Relaxed structures: CoCu

A uniaxial stress strained CoCu along [11-20]. Positive strain is tensile. The atoms and the rest of the lattice relaxed, so that the only stress is the imposed one.

CoCu (P-6m2), -1.6% uniaxial strain along [11-20], spin-polarized, relaxed in PBEsol (Quantum ESPRESSO) (doubtful):
{"group": "Amm2", "cell": {"a": 4.172, "b": 2.418, "c": 4.291}, "sites": [["Co", "2a", 0, 0, 0.9965], ["Cu", "2b", 0.5, 0, 0.6701]]}

CoCu (P-6m2), -0.8% uniaxial strain along [11-20], spin-polarized, relaxed in PBEsol (Quantum ESPRESSO) (doubtful):
{"group": "Amm2", "cell": {"a": 4.167, "b": 2.438, "c": 4.274}, "sites": [["Co", "2a", 0, 0, 0.9982], ["Cu", "2b", 0.5, 0, 0.6685]]}

CoCu (P-6m2), +0.8% uniaxial strain along [11-20], spin-polarized, relaxed in PBEsol (Quantum ESPRESSO) (doubtful):
{"group": "Amm2", "cell": {"a": 4.157, "b": 2.477, "c": 4.239}, "sites": [["Co", "2a", 0, 0, 0.998], ["Cu", "2b", 0.5, 0, 0.3353]]}

CoCu (P-6m2), +1.6% uniaxial strain along [11-20], spin-polarized, relaxed in PBEsol (Quantum ESPRESSO) (doubtful):
{"group": "Amm2", "cell": {"a": 4.153, "b": 2.497, "c": 4.222}, "sites": [["Co", "2a", 0, 0, 0.9961], ["Cu", "2b", 0.5, 0, 0.3372]]}

CoCu (P-6m2), +1.6% uniaxial strain along [11-20], other dimensions held, spin-polarized, relaxed in PBEsol (Quantum ESPRESSO) (doubtful):
{"group": "Amm2", "cell": {"a": 4.162, "b": 2.497, "c": 4.256}, "sites": [["Co", "2a", 0, 0, 0.9974], ["Cu", "2b", 0.5, 0, 0.3359]]}
